Relaxed structures: MgGe2TiTe5

Shear strain was applied to MgGe2TiTe5 between [1-100] and [0001]. The strain is the decrease of the right angle between them, in hundredths of a radian. Indices refer to the conventional cell of the ordered crystal (P3m1). Only the atoms relaxed in the strained cells.

MgGe2TiTe5 (P3m1), +0.75% shear strain between [1-100] and [0001], spin-polarized, relaxed in rev-vdW-DF2 (VASP):
{"group": "Cm", "cell": {"a": 7.055, "b": 4.073, "c": 17.283, "beta": 90.43}, "sites": [["Ge", "2a", 0.1653, 0.5, 0.8879], ["Ge", "2a", 0.3335, 0, 0.1006], ["Mg", "2a", 0.0016, 0, 0.666], ["Te", "2a", 0.1666, 0.5, 0.5842], ["Te", "2a", 0.167, 0.5, 0.2248], ["Te", "2a", 0.3291, 0, 0.7961], ["Te", "2a", 0.3368, 0, 0.4092], ["Te", "2a", 0.498, 0.5, 0.0098], ["Ti", "2a", 0.002, 0, 0.3213]]}

MgGe2TiTe5 (P3m1), +1.5% shear strain between [1-100] and [0001], spin-polarized, relaxed in rev-vdW-DF2 (VASP):
{"group": "Cm", "cell": {"a": 7.055, "b": 4.073, "c": 17.283, "beta": 90.86}, "sites": [["Ge", "2a", 0.1639, 0.5, 0.888], ["Ge", "2a", 0.3335, 0, 0.1006], ["Mg", "2a", 0.0031, 0, 0.666], ["Te", "2a", 0.1665, 0.5, 0.5842], ["Te", "2a", 0.1675, 0.5, 0.2248], ["Te", "2a", 0.325, 0, 0.7962], ["Te", "2a", 0.3404, 0, 0.4092], ["Te", "2a", 0.4961, 0.5, 0.0098], ["Ti", "2a", 0.0041, 0, 0.3213]]}

MgGe2TiTe5 (P3m1), +2.25% shear strain between [1-100] and [0001], spin-polarized, relaxed in rev-vdW-DF2 (VASP):
{"group": "Cm", "cell": {"a": 7.056, "b": 4.073, "c": 17.284, "beta": 91.29}, "sites": [["Ge", "2a", 0.1623, 0.5, 0.8881], ["Ge", "2a", 0.3334, 0, 0.1007], ["Mg", "2a", 0.0043, 0, 0.6658], ["Te", "2a", 0.1663, 0.5, 0.5841], ["Te", "2a", 0.1682, 0.5, 0.2247], ["Te", "2a", 0.3207, 0, 0.7963], ["Te", "2a", 0.3442, 0, 0.4091], ["Te", "2a", 0.494, 0.5, 0.0099], ["Ti", "2a", 0.0066, 0, 0.3212]]}
